Relaxed structures: TaW2N3

In TaW2N3, every W atom was replaced by Ti, V or Nb. Each began in the structure of TaW2N3, and the atoms and the lattice relaxed within its symmetry.

TaW2N3 (P31m), relaxed in PBEsol (our DFT code):
{"group": "P31m", "cell": {"a": 5.185, "c": 6.174}, "sites": [["N", "1a", 0, 0, 0.5046], ["N", "2b", "1/3", "2/3", 0.5389], ["N", "3c", 0, 0.6908, 0.0297], ["Ta", "2b", "1/3", "2/3", 0.862], ["W", "1a", 0, 0, 0.8195], ["W", "3c", 0, 0.6548, 0.3449]]}

TaW2N3 (P31m), relaxed in vdW-DF2 (VASP):
{"group": "P31m", "cell": {"a": 5.336, "c": 6.389}, "sites": [["N", "1a", 0, 0, 0.5112], ["N", "2b", "1/3", "2/3", 0.5409], ["N", "3c", 0, 0.681, 0.0295], ["Ta", "2b", "1/3", "2/3", 0.8588], ["W", "1a", 0, 0, 0.8202], ["W", "3c", 0, 0.6541, 0.3435]]}

TaW2N3 (P31m), relaxed in r2SCAN+SOC (our DFT code):
{"group": "P31m", "cell": {"a": 5.232, "c": 6.145}, "sites": [["N", "1a", 0, 0, 0.4954], ["N", "2b", "1/3", "2/3", 0.5455], ["N", "3c", 0, 0.6932, 0.0266], ["Ta", "2b", "1/3", "2/3", 0.8699], ["W", "1a", 0, 0, 0.8102], ["W", "3c", 0, 0.6481, 0.3446]]}

TaW2N3 (P31m), relaxed in HSE06 (our DFT code):
{"group": "P31m", "cell": {"a": 5.244, "c": 6.057}, "sites": [["N", "1a", 0, 0, 0.4875], ["N", "2b", "1/3", "2/3", 0.5479], ["N", "3c", 0, 0.698, 0.0248], ["Ta", "2b", "1/3", "2/3", 0.8769], ["W", "1a", 0, 0, 0.8033], ["W", "3c", 0, 0.6454, 0.3451]]}

TaTi2N3 (P31m), relaxed in PBEsol (our DFT code):
{"group": "P31m", "cell": {"a": 5.532, "c": 5.535}, "sites": [["N", "1a", 0, 0, 0.5014], ["N", "2b", "1/3", "2/3", 0.4981], ["N", "3c", 0, 0.6688, 0.0183], ["Ta", "2b", "1/3", "2/3", 0.8578], ["Ti", "1a", 0, 0, 0.8631], ["Ti", "3c", 0, 0.6693, 0.373]]}

TaTi2N3 (P31m), relaxed in vdW-DF2 (VASP):
{"group": "P31m", "cell": {"a": 5.703, "c": 5.667}, "sites": [["N", "1a", 0, 0, 0.4989], ["N", "2b", "1/3", "2/3", 0.4977], ["N", "3c", 0, 0.6674, 0.0181], ["Ta", "2b", "1/3", "2/3", 0.8577], ["Ti", "1a", 0, 0, 0.865], ["Ti", "3c", 0, 0.6696, 0.3736]]}

TaTi2N3 (P31m), relaxed in r2SCAN+SOC (our DFT code):
{"group": "P31m", "cell": {"a": 5.562, "c": 5.564}, "sites": [["N", "1a", 0, 0, 0.499], ["N", "2b", "1/3", "2/3", 0.4973], ["N", "3c", 0, 0.6677, 0.0188], ["Ta", "2b", "1/3", "2/3", 0.8572], ["Ti", "1a", 0, 0, 0.8655], ["Ti", "3c", 0, 0.6692, 0.3733]]}

TaTi2N3 (P31m), relaxed in HSE06 (our DFT code):
{"group": "P31m", "cell": {"a": 5.526, "c": 5.572}, "sites": [["N", "1a", 0, 0, 0.4964], ["N", "2b", "1/3", "2/3", 0.4945], ["N", "3c", 0, 0.669, 0.0212], ["Ta", "2b", "1/3", "2/3", 0.8544], ["Ti", "1a", 0, 0, 0.8703], ["Ti", "3c", 0, 0.6694, 0.374]]}

TaV2N3 (P31m), unstable to distortion according to a learned potential, relaxed in PBEsol (our DFT code):
{"group": "P31m", "cell": {"a": 5.251, "c": 5.623}, "sites": [["N", "1a", 0, 0, 0.5147], ["N", "2b", "1/3", "2/3", 0.4988], ["N", "3c", 0, 0.6774, 0.0345], ["Ta", "2b", "1/3", "2/3", 0.8503], ["V", "1a", 0, 0, 0.8487], ["V", "3c", 0, 0.6716, 0.3617]]}

TaV2N3 (P31m), unstable to distortion according to a learned potential, relaxed in vdW-DF2 (VASP):
{"group": "P31m", "cell": {"a": 5.443, "c": 5.743}, "sites": [["N", "1a", 0, 0, 0.512], ["N", "2b", "1/3", "2/3", 0.4984], ["N", "3c", 0, 0.6737, 0.0339], ["Ta", "2b", "1/3", "2/3", 0.8507], ["V", "1a", 0, 0, 0.8486], ["V", "3c", 0, 0.6716, 0.3632]]}

TaV2N3 (P31m), unstable to distortion according to a learned potential, relaxed in r2SCAN+SOC (our DFT code):
{"group": "P31m", "cell": {"a": 5.283, "c": 5.64}, "sites": [["N", "1a", 0, 0, 0.5126], ["N", "2b", "1/3", "2/3", 0.4978], ["N", "3c", 0, 0.6752, 0.036], ["Ta", "2b", "1/3", "2/3", 0.8494], ["V", "1a", 0, 0, 0.8475], ["V", "3c", 0, 0.6713, 0.3625]]}

TaV2N3 (P31m), unstable to distortion according to a learned potential, relaxed in HSE06 (our DFT code):
{"group": "P31m", "cell": {"a": 5.228, "c": 5.648}, "sites": [["N", "1a", 0, 0, 0.5115], ["N", "2b", "1/3", "2/3", 0.4967], ["N", "3c", 0, 0.6772, 0.0413], ["Ta", "2b", "1/3", "2/3", 0.8476], ["V", "1a", 0, 0, 0.8428], ["V", "3c", 0, 0.6708, 0.3611]]}

TaNb2N3 (P31m), unstable to distortion according to a learned potential, relaxed in r2SCAN (our DFT code):
{"group": "P31m", "cell": {"a": 5.483, "c": 6.026}, "sites": [["N", "1a", 0, 0, 0.5178], ["N", "2b", "1/3", "2/3", 0.5328], ["N", "3c", 0, 0.6675, 0.0196], ["Nb", "1a", 0, 0, 0.8421], ["Nb", "3c", 0, 0.6636, 0.3499], ["Ta", "2b", "1/3", "2/3", 0.8581]]}

TaNb2N3 (P31m), unstable to distortion according to a learned potential, relaxed in PBEsol (our DFT code):
{"group": "P31m", "cell": {"a": 5.45, "c": 5.995}, "sites": [["N", "1a", 0, 0, 0.5176], ["N", "2b", "1/3", "2/3", 0.5297], ["N", "3c", 0, 0.6676, 0.0203], ["Nb", "1a", 0, 0, 0.8439], ["Nb", "3c", 0, 0.6644, 0.3513], ["Ta", "2b", "1/3", "2/3", 0.8572]]}

TaNb2N3 (P31m), unstable to distortion according to a learned potential, relaxed in vdW-DF2 (VASP):
{"group": "P31m", "cell": {"a": 5.617, "c": 6.155}, "sites": [["N", "1a", 0, 0, 0.5204], ["N", "2b", "1/3", "2/3", 0.5311], ["N", "3c", 0, 0.6651, 0.0208], ["Nb", "1a", 0, 0, 0.844], ["Nb", "3c", 0, 0.6649, 0.35], ["Ta", "2b", "1/3", "2/3", 0.8555]]}

TaNb2N3 (P31m), unstable to distortion according to a learned potential, relaxed in r2SCAN+SOC (our DFT code):
{"group": "P31m", "cell": {"a": 5.482, "c": 6.026}, "sites": [["N", "1a", 0, 0, 0.5173], ["N", "2b", "1/3", "2/3", 0.5332], ["N", "3c", 0, 0.6677, 0.0194], ["Nb", "1a", 0, 0, 0.8416], ["Nb", "3c", 0, 0.6634, 0.3499], ["Ta", "2b", "1/3", "2/3", 0.8585]]}

TaNb2N3 (P31m), unstable to distortion according to a learned potential, relaxed in HSE06 (our DFT code):
{"group": "P31m", "cell": {"a": 5.45, "c": 6.008}, "sites": [["N", "1a", 0, 0, 0.5203], ["N", "2b", "1/3", "2/3", 0.5304], ["N", "3c", 0, 0.6671, 0.0223], ["Nb", "1a", 0, 0, 0.8433], ["Nb", "3c", 0, 0.6649, 0.3495], ["Ta", "2b", "1/3", "2/3", 0.8552]]}

TaNb2N3 (P31m), held on the lattice of TaW2N3, relaxed in r2SCAN (our DFT code):
{"group": "P31m", "cell": {"a": 5.232, "c": 6.147}, "sites": [["N", "1a", 0, 0, 0.5228], ["N", "2b", "1/3", "2/3", 0.534], ["N", "3c", 0, 0.6678, 0.0275], ["Nb", "1a", 0, 0, 0.8384], ["Nb", "3c", 0, 0.6647, 0.3458], ["Ta", "2b", "1/3", "2/3", 0.8505]]}

TaNb2N3 (P31m), held on the lattice of TaW2N3, relaxed in PBEsol (our DFT code):
{"group": "P31m", "cell": {"a": 5.186, "c": 6.172}, "sites": [["N", "1a", 0, 0, 0.5238], ["N", "2b", "1/3", "2/3", 0.533], ["N", "3c", 0, 0.6683, 0.0284], ["Nb", "1a", 0, 0, 0.8389], ["Nb", "3c", 0, 0.6651, 0.3457], ["Ta", "2b", "1/3", "2/3", 0.8495]]}

TaNb2N3 (P31m), held on the lattice of TaW2N3, relaxed in vdW-DF2 (VASP):
{"group": "P31m", "cell": {"a": 5.335, "c": 6.39}, "sites": [["N", "1a", 0, 0, 0.5264], ["N", "2b", "1/3", "2/3", 0.5342], ["N", "3c", 0, 0.666, 0.03], ["Nb", "1a", 0, 0, 0.8382], ["Nb", "3c", 0, 0.6658, 0.3442], ["Ta", "2b", "1/3", "2/3", 0.8472]]}

TaNb2N3 (P31m), held on the lattice of TaW2N3, relaxed in r2SCAN+SOC (our DFT code):
{"group": "P31m", "cell": {"a": 5.23, "c": 6.149}, "sites": [["N", "1a", 0, 0, 0.5229], ["N", "2b", "1/3", "2/3", 0.5342], ["N", "3c", 0, 0.6677, 0.0274], ["Nb", "1a", 0, 0, 0.8384], ["Nb", "3c", 0, 0.6648, 0.3457], ["Ta", "2b", "1/3", "2/3", 0.8505]]}

TaNb2N3 (P31m), held on the lattice of TaW2N3, relaxed in HSE06 (our DFT code):
{"group": "P31m", "cell": {"a": 5.244, "c": 6.057}, "sites": [["N", "1a", 0, 0, 0.5226], ["N", "2b", "1/3", "2/3", 0.5315], ["N", "3c", 0, 0.6684, 0.0276], ["Nb", "1a", 0, 0, 0.8401], ["Nb", "3c", 0, 0.6653, 0.3467], ["Ta", "2b", "1/3", "2/3", 0.8507]]}
